Crystal record: Ta3Sb4 (I4/mmm)

This crystal was built from Zr3Sb4 (I4/mmm) by replacing Zr by Ta.

The geometry is from r2SCAN (VASP, 450 eV cutoff) under symmetry constraints. Single-point runs followed with the hybrid HSE06 (VASP). Values from PBEsol (VASP) and the machine-learned potential PET-OMAD-S follow a separate relaxation.

Computing times, on virtual CPUs of a shared Intel Xeon server
Method | k-points | One run
r2SCAN (VASP) | 10×10×10 | 3.1 min on 2 CPUs
PBEsol (VASP) | 10×10×10 | 2.6 min on 1 CPU
LAK (VASP) | 10×10×10 | 8 min on 1 CPU
HSE06 (VASP) | 8×8×8 | 26 min on 16 CPUs
PET-OMAD-S | n/a | under 1 s on 1 CPU
One run is the wall time to compute the 7-atom cell from scratch, at fixed geometry with those k-points, plus any analysis of its bands, orbitals and charges, which differs between methods. HSE06 (VASP) takes its exact exchange from every second k-point along each axis.

HSE06 tends to make a metal's bands too wide and its moments too large, so a GGA is often nearer to measurement. The density of states is a broadened average over interpolated bands, and can be 20% or more from the value at the Fermi level itself.

The crystal is tetragonal (I4/mmm). Its primitive cell in extended XYZ format, in Å:
7
Lattice="0 -3.6083 0 -3.6083 0 0 1.8041 -1.8041 -11.1993" pbc="T T T"
Ta 0 0 0
Ta -1.804 -1.804 -4.686
Ta 0 -3.608 -6.513
Sb -1.804 -1.804 -7.673
Sb 0 -3.608 -3.526
Sb -1.804 -1.804 -1.519
Sb 0 -3.608 -9.68

Formation energy (eV/atom): r2SCAN gives 0.036, PBEsol gives −0.032, PET-OMAD-S gives −0.007
Volume per atom (Å³): r2SCAN gives 20.83, PBEsol gives 20.34, PET-OMAD-S gives 20.45
Bulk modulus (GPa): PET-OMAD-S gives 115
Density of states at E_F (states/eV per atom): r2SCAN gives 0.43, HSE06 gives 0.35, PBEsol gives 0.44

It has no band gap in r2SCAN, and the states at the Fermi level are mainly Ta d. It has none in HSE06 either.

At 0 K, PET-OMAD-S finds it unstable, with imaginary vibration in a supercell of 28 atoms (down to 31i cm⁻¹). In r2SCAN it is unstable against its elements.